Relaxed structures: Fe4Zn3

The outermost plane of Zn on both faces of a (001) film of Fe4Zn3 was replaced by Ag, In or Hg. The film has 7 atoms in its cell. They relaxed, at the in-plane lattice that an earlier step gave it.

A (001) film of Fe4Zn3, about 10 Å thick ({100} on the underlying cubic axes), spin-polarized, relaxed in PBEsol:
7
Lattice="2.8918 0 0 0 2.8918 0 0 0 21.3383" pbc="T T F"
Zn 0 0 6.566
Fe 1.446 1.446 7.988
Fe 0 0 9.201
Zn 1.446 1.446 10.669
Fe 0 0 12.138
Fe 1.446 1.446 13.35
Zn 0 0 14.772

A (001) film of Fe4Zn3, about 10 Å thick ({100} on the underlying cubic axes), spin-polarized, relaxed in r2SCAN (doubtful):
7
Lattice="2.8918 0 0 0 2.8918 0 0 0 21.3383" pbc="T T F"
Zn 0 0 6.356
Fe 1.446 1.446 7.843
Fe 0 0 9.134
Zn 1.446 1.446 10.669
Fe 0 0 12.204
Fe 1.446 1.446 13.496
Zn 0 0 14.982

A (001) film of Fe4Zn3, about 10 Å thick ({100} on the underlying cubic axes), with Ag for the outermost Zn, spin-polarized, relaxed in PBEsol:
7
Lattice="2.8918 0 0 0 2.8918 0 0 0 21.207" pbc="T T F"
Ag 0 0 6.132
Fe 1.446 1.446 7.901
Fe 0 0 9.117
Zn 1.446 1.446 10.604
Fe 0 0 12.09
Fe 1.446 1.446 13.306
Ag 0 0 15.076

A (001) film of Fe4Zn3, about 10 Å thick ({100} on the underlying cubic axes), with Ag for the outermost Zn, spin-polarized, relaxed in r2SCAN:
7
Lattice="2.8918 0 0 0 2.8918 0 0 0 21.207" pbc="T T F"
Ag 0 0 5.922
Fe 1.446 1.446 7.767
Fe 0 0 9.065
Zn 1.446 1.446 10.604
Fe 0 0 12.142
Fe 1.446 1.446 13.44
Ag 0 0 15.285

A (001) film of Fe4Zn3, about 10 Å thick ({100} on the underlying cubic axes), with In for the outermost Zn, spin-polarized, relaxed in PBEsol:
7
Lattice="2.8918 0 0 0 2.8918 0 0 0 21.207" pbc="T T F"
In 0 0 6.123
Fe 1.446 1.446 7.931
Fe 0 0 9.152
Zn 1.446 1.446 10.604
Fe 0 0 12.055
Fe 1.446 1.446 13.276
In 0 0 15.084

A (001) film of Fe4Zn3, about 10 Å thick ({100} on the underlying cubic axes), with In for the outermost Zn, spin-polarized, relaxed in r2SCAN:
7
Lattice="2.8918 0 0 0 2.8918 0 0 0 21.207" pbc="T T F"
In 0 0 5.868
Fe 1.446 1.446 7.785
Fe 0 0 9.052
Zn 1.446 1.446 10.604
Fe 0 0 12.155
Fe 1.446 1.446 13.422
In 0 0 15.339

A (001) film of Fe4Zn3, about 10 Å thick ({100} on the underlying cubic axes), with Hg for the outermost Zn, spin-polarized, relaxed in PBEsol:
7
Lattice="2.8918 0 0 0 2.8918 0 0 0 21.207" pbc="T T F"
Hg 0 0 6.022
Fe 1.446 1.446 7.912
Fe 0 0 9.121
Zn 1.446 1.446 10.604
Fe 0 0 12.086
Fe 1.446 1.446 13.295
Hg 0 0 15.185

A (001) film of Fe4Zn3, about 10 Å thick ({100} on the underlying cubic axes), with Hg for the outermost Zn, spin-polarized, relaxed in r2SCAN:
7
Lattice="2.8918 0 0 0 2.8918 0 0 0 21.207" pbc="T T F"
Hg 0 0 5.744
Fe 1.446 1.446 7.773
Fe 0 0 9.057
Zn 1.446 1.446 10.604
Fe 0 0 12.15
Fe 1.446 1.446 13.434
Hg 0 0 15.463
